Crystal record: Ti2VCN2 (Immm)

The starting structure is that of TiN (Fm-3m), with 1/3 of the N replaced by C and 1/3 of the Ti replaced by V in one ordered arrangement.

Quantum ESPRESSO relaxed the cell in PBEsol, with GBRV 1.5 ultrasoft PBEsol pseudopotentials, cutoffs of 40 Ry for the orbitals and 320 Ry for the density, and Gaussian smearing of 0.1 eV. A copy was also relaxed with the machine-learned potential PET-OMat-S.

Computing times, on virtual CPUs of a shared server
Method | k-points | One run
PBEsol (Quantum ESPRESSO) | 12×12×12 | 73 s on 8 CPUs
PET-OMat-S | n/a | under 1 s on 1 CPU
One run is the wall time to compute the 6-atom cell from scratch, at fixed geometry with those k-points, plus any analysis of its bands, orbitals and charges, which differs between methods.

The density of states is a broadened average over interpolated bands, and can be 20% or more from the value at the Fermi level itself. The formation energy's elemental references include diamond-cubic C.

Method | Formation energy (eV/atom) | Volume per atom (Å³) | Bulk modulus (GPa) | Density of states at E_F (states/eV per atom)
PBEsol | −1.423 | 9.16 | n/a | 0.45
PET-OMat-S | −1.281 | 9.49 | 274 | n/a

It has no band gap in PBEsol, and the states at the Fermi level are mainly V d and Ti d.

At 0 K, PET-OMat-S finds it unstable, with imaginary vibration in a supercell of 48 atoms (down to 171i cm⁻¹).

The crystal is orthorhombic, Immm (No. 71), with a = 2.968 Å, b = 4.151 Å, c = 8.918 Å. Its sites are C 2b (1/2, 0, 0); N 4j (0, 1/2, 0.166); Ti 4i (0, 0, 0.165); V 2c (0, 0, 1/2).